Relaxed structures: Mo3Re

The amount of Ta in Mo3Re was varied, by putting it in place of one Mo atom (next to 8 Mo) in cells of 32, 16 and 8 atoms. In each cell the atoms and the lattice relaxed.

Mo3Re (P4/mmm), relaxed in PBEsol (VASP):
{"group": "P4/mmm", "cell": {"a": 4.412, "c": 3.116}, "sites": [["Mo", "1d", 0.5, 0.5, 0.5], ["Mo", "2f", 0, 0.5, 0], ["Re", "1b", 0, 0, 0.5]]}

Mo3Re (P4/mmm), relaxed in SCAN (VASP):
{"group": "P4/mmm", "cell": {"a": 4.42, "c": 3.122}, "sites": [["Mo", "1d", 0.5, 0.5, 0.5], ["Mo", "2f", 0, 0.5, 0], ["Re", "1b", 0, 0, 0.5]]}

Mo3Re (P4/mmm), relaxed in LDA (SIESTA):
{"group": "P4/mmm", "cell": {"a": 4.394, "c": 3.103}, "sites": [["Mo", "1d", 0.5, 0.5, 0.5], ["Mo", "2f", 0, 0.5, 0], ["Re", "1b", 0, 0, 0.5]]}

Ta substituting for Mo (next to 8 Mo) in Mo3Re (P4/mmm), 4.17% Ta, relaxed in r2SCAN (VASP):
{"group": "I4/mmm", "cell": {"a": 8.891, "c": 12.566}, "sites": [["Mo", "2a", 0, 0, 0], ["Mo", "4c", 0, 0.5, 0], ["Mo", "4d", 0, 0.5, 0.25], ["Mo", "4e", 0, 0, 0.2497], ["Mo", "16n", 0, 0.2494, 0.1247], ["Mo", "16n", 0, 0.2518, 0.3742], ["Re", "8f", 0.25, 0.25, 0.25], ["Re", "8h", 0.2497, 0.2497, 0], ["Ta", "2b", 0, 0, 0.5]]}

Ta substituting for Mo (next to 8 Mo) in Mo3Re (P4/mmm), 4.17% Ta, relaxed in PBEsol (VASP):
{"group": "I4/mmm", "cell": {"a": 8.835, "c": 12.48}, "sites": [["Mo", "2a", 0, 0, 0], ["Mo", "4c", 0, 0.5, 0], ["Mo", "4d", 0, 0.5, 0.25], ["Mo", "4e", 0, 0, 0.2495], ["Mo", "16n", 0, 0.2494, 0.1247], ["Mo", "16n", 0, 0.2517, 0.3743], ["Re", "8f", 0.25, 0.25, 0.25], ["Re", "8h", 0.2496, 0.2496, 0], ["Ta", "2b", 0, 0, 0.5]]}

Ta substituting for Mo (next to 8 Mo) in Mo3Re (P4/mmm), 8.33% Ta, relaxed in r2SCAN (VASP):
{"group": "I4/mmm", "cell": {"a": 6.293, "c": 12.587}, "sites": [["Mo", "2a", 0, 0, 0], ["Mo", "4e", 0, 0, 0.2495], ["Mo", "16m", 0.2486, 0.2486, 0.1255], ["Re", "4c", 0, 0.5, 0], ["Re", "4d", 0, 0.5, 0.25], ["Ta", "2b", 0, 0, 0.5]]}

Ta substituting for Mo (next to 8 Mo) in Mo3Re (P4/mmm), 8.33% Ta, relaxed in PBEsol (VASP):
{"group": "I4/mmm", "cell": {"a": 6.255, "c": 12.495}, "sites": [["Mo", "2a", 0, 0, 0], ["Mo", "4e", 0, 0, 0.2494], ["Mo", "16m", 0.2487, 0.2487, 0.1254], ["Re", "4c", 0, 0.5, 0], ["Re", "4d", 0, 0.5, 0.25], ["Ta", "2b", 0, 0, 0.5]]}

Ta substituting for Mo (next to 8 Mo) in Mo3Re (P4/mmm), 16.7% Ta, relaxed in r2SCAN (VASP):
{"group": "I4/mmm", "cell": {"a": 6.312, "c": 6.303}, "sites": [["Mo", "2b", 0, 0, 0.5], ["Mo", "8f", 0.25, 0.25, 0.25], ["Re", "4c", 0, 0.5, 0], ["Ta", "2a", 0, 0, 0]]}

Ta substituting for Mo (next to 8 Mo) in Mo3Re (P4/mmm), 16.7% Ta, relaxed in PBEsol (VASP):
{"group": "I4/mmm", "cell": {"a": 6.272, "c": 6.261}, "sites": [["Mo", "2b", 0, 0, 0.5], ["Mo", "8f", 0.25, 0.25, 0.25], ["Re", "4c", 0, 0.5, 0], ["Ta", "2a", 0, 0, 0]]}

Ta substituting for Mo (next to 8 Mo) in Mo3Re (P4/mmm), 16.7% Ta, relaxed in SCAN (VASP):
{"group": "I4/mmm", "cell": {"a": 6.28, "c": 6.274}, "sites": [["Mo", "2b", 0, 0, 0.5], ["Mo", "8f", 0.25, 0.25, 0.25], ["Re", "4c", 0, 0.5, 0], ["Ta", "2a", 0, 0, 0]]}

Ta substituting for Mo (next to 8 Mo) in Mo3Re (P4/mmm), 16.7% Ta, relaxed in LDA (SIESTA):
{"group": "I4/mmm", "cell": {"a": 6.241, "c": 6.232}, "sites": [["Mo", "2b", 0, 0, 0.5], ["Mo", "8f", 0.25, 0.25, 0.25], ["Re", "4c", 0, 0.5, 0], ["Ta", "2a", 0, 0, 0]]}
